Relaxed structures: ZnGaNO

A uniaxial stress strained ZnGaNO along [100]. Positive strain is tensile. Indices refer to the conventional cell of the ordered crystal (Pca21). The atoms and the rest of the lattice relaxed, so that the only stress is the imposed one.

ZnGaNO (Pca21), relaxed in r2SCAN (VASP):
{"group": "Pca2_1", "cell": {"a": 5.573, "b": 6.425, "c": 5.216}, "sites": [["Ga", "4a", 0.0876, 0.6167, 0.0011], ["N", "4a", 0.0905, 0.6184, 0.3698], ["O", "4a", 0.0739, 0.1324, 0.3909], ["Zn", "4a", 0.0787, 0.1336, 0.0005]]}

ZnGaNO (Pca21), relaxed in PBEsol (VASP):
{"group": "Pca2_1", "cell": {"a": 5.561, "b": 6.411, "c": 5.21}, "sites": [["Ga", "4a", 0.0875, 0.6166, 0.0016], ["N", "4a", 0.0906, 0.6184, 0.3699], ["O", "4a", 0.074, 0.1321, 0.3904], ["Zn", "4a", 0.0785, 0.1343, 0.0003]]}

ZnGaNO (Pca21), -3% uniaxial strain along [100], relaxed in r2SCAN (VASP):
{"group": "Pca2_1", "cell": {"a": 5.406, "b": 6.507, "c": 5.244}, "sites": [["Ga", "4a", 0.0864, 0.6172, 0.0018], ["N", "4a", 0.0853, 0.6188, 0.3681], ["O", "4a", 0.0693, 0.1318, 0.3895], ["Zn", "4a", 0.0764, 0.1334, 0.0028]]}

ZnGaNO (Pca21), -3% uniaxial strain along [100], relaxed in PBEsol (VASP):
{"group": "Pca2_1", "cell": {"a": 5.394, "b": 6.493, "c": 5.238}, "sites": [["Ga", "4a", 0.0861, 0.6171, 0.0025], ["N", "4a", 0.0856, 0.6188, 0.3682], ["O", "4a", 0.0693, 0.1316, 0.3889], ["Zn", "4a", 0.0761, 0.1339, 0.0025]]}

ZnGaNO (Pca21), -1.5% uniaxial strain along [100], relaxed in r2SCAN (VASP):
{"group": "Pca2_1", "cell": {"a": 5.49, "b": 6.465, "c": 5.23}, "sites": [["Ga", "4a", 0.0865, 0.617, 0.0014], ["N", "4a", 0.0884, 0.6185, 0.3689], ["O", "4a", 0.0721, 0.1321, 0.3902], ["Zn", "4a", 0.077, 0.1336, 0.0017]]}

ZnGaNO (Pca21), -1.5% uniaxial strain along [100], relaxed in PBEsol (VASP):
{"group": "Pca2_1", "cell": {"a": 5.477, "b": 6.451, "c": 5.225}, "sites": [["Ga", "4a", 0.0869, 0.6168, 0.0021], ["N", "4a", 0.0882, 0.6186, 0.3691], ["O", "4a", 0.0717, 0.1319, 0.3897], ["Zn", "4a", 0.0774, 0.1341, 0.0014]]}

ZnGaNO (Pca21), +1.5% uniaxial strain along [100], relaxed in r2SCAN (VASP):
{"group": "Pca2_1", "cell": {"a": 5.657, "b": 6.387, "c": 5.201}, "sites": [["Ga", "4a", 0.0881, 0.6164, 0.0016], ["N", "4a", 0.0927, 0.6182, 0.3714], ["O", "4a", 0.0756, 0.1328, 0.391], ["Zn", "4a", 0.0804, 0.1335, 0.9982]]}

ZnGaNO (Pca21), +1.5% uniaxial strain along [100], relaxed in PBEsol (VASP):
{"group": "Pca2_1", "cell": {"a": 5.644, "b": 6.375, "c": 5.194}, "sites": [["Ga", "4a", 0.0882, 0.6164, 0.001], ["N", "4a", 0.0927, 0.6182, 0.3707], ["O", "4a", 0.0759, 0.1323, 0.3912], ["Zn", "4a", 0.0797, 0.1345, 0.9993]]}

ZnGaNO (Pca21), +3% uniaxial strain along [100], relaxed in r2SCAN (VASP):
{"group": "Pca2_1", "cell": {"a": 5.74, "b": 6.351, "c": 5.185}, "sites": [["Ga", "4a", 0.089, 0.6159, 0.0011], ["N", "4a", 0.0946, 0.618, 0.3721], ["O", "4a", 0.0772, 0.1332, 0.3917], ["Zn", "4a", 0.0811, 0.1336, 0.9973]]}

ZnGaNO (Pca21), +3% uniaxial strain along [100], relaxed in PBEsol (VASP):
{"group": "Pca2_1", "cell": {"a": 5.728, "b": 6.341, "c": 5.177}, "sites": [["Ga", "4a", 0.0889, 0.6162, 0.0004], ["N", "4a", 0.0946, 0.618, 0.3716], ["O", "4a", 0.0776, 0.1325, 0.392], ["Zn", "4a", 0.0808, 0.1347, 0.9982]]}

ZnGaNO (Pca21), +3% uniaxial strain along [100], other dimensions held, relaxed in r2SCAN (VASP):
{"group": "Pca2_1", "cell": {"a": 5.74, "b": 6.425, "c": 5.216}, "sites": [["Ga", "4a", 0.0887, 0.616, 0.0002], ["N", "4a", 0.0935, 0.6179, 0.3713], ["O", "4a", 0.0761, 0.1333, 0.3924], ["Zn", "4a", 0.0798, 0.1338, 0.9984]]}

ZnGaNO (Pca21), +3% uniaxial strain along [100], other dimensions held, relaxed in PBEsol (VASP):
{"group": "Pca2_1", "cell": {"a": 5.728, "b": 6.411, "c": 5.21}, "sites": [["Ga", "4a", 0.0886, 0.6161, 0.0008], ["N", "4a", 0.0936, 0.6177, 0.3715], ["O", "4a", 0.0762, 0.1329, 0.3919], ["Zn", "4a", 0.0796, 0.1348, 0.998]]}
